Tetragonal KTlF4 from first principles

This crystal was modelled from NaAuF4 (I4/mcm) by replacing Na by K, then replacing Au by Tl.

We optimised the atoms and lattice with plane-wave PBE in Quantum ESPRESSO, keeping the symmetry. We then ran the hybrid HSE06@PBE (GPAW) and MS2 (GPAW) on the result. For comparison we relaxed it with the machine-learned potential SevenNet-0.

Computing times, on virtual CPUs of a shared server
Method | k-points | One run
PBE (Quantum ESPRESSO) | 6×6×6 | not given
MS2 (GPAW) | 6×6×6 | 9.2 min on 8 CPUs
HSE06@PBE (GPAW) | 3×3×3 | 3.7 min on 4 CPUs
SevenNet-0 | n/a | under 1 s on 1 CPU
One run is the wall time to compute the 12-atom cell from scratch, at fixed geometry with those k-points, plus any analysis of its bands, orbitals and charges, which differs between methods.

A machine-learned potential finds that this structure, once disturbed, distorts and gains at least 27 meV per atom. The HSE06@PBE k-mesh misses a band edge, which was reached by a step of 0.13 eV along the PBE bands. Spin-orbit coupling is left out of the properties listed below, though the crystal holds Tl.

The crystal is tetragonal (I4/mcm). Its primitive cell in extended XYZ format, in Å:
12
Lattice="-2.8184 2.8184 6.2668 2.8184 -2.8184 6.2668 2.8184 2.8184 -6.2668" pbc="T T T"
F -1.217 1.601 7.599
F -1.217 1.601 4.934
F 4.035 1.217 -1.333
F 1.601 1.217 4.934
F 4.035 1.217 1.333
F 1.601 1.217 7.599
F 1.217 1.601 1.333
F 1.217 1.601 -1.333
K 0 0 9.4
K 0 0 3.133
Tl 2.818 0 0
Tl 0 2.818 0

K has 8 F at 2.70 Å; Tl has 8 F at 2.18 to 2.63 Å.

Property | PBE | HSE06@PBE | SevenNet-0 | MS2
Band gap (eV) | 2.40 | 4.17 | n/a | 2.71
Formation energy (eV/atom) | −2.180 | n/a | −2.165 | n/a
Volume per atom (Å³) | 16.59 | n/a | 16.55 | n/a

In PBE the gap is nearly direct; the valence edge is mainly F p; the conduction edge is mainly Tl s and F p.

At 0 K, SevenNet-0 finds it unstable, with imaginary vibration at the zone centre (down to 45i cm⁻¹).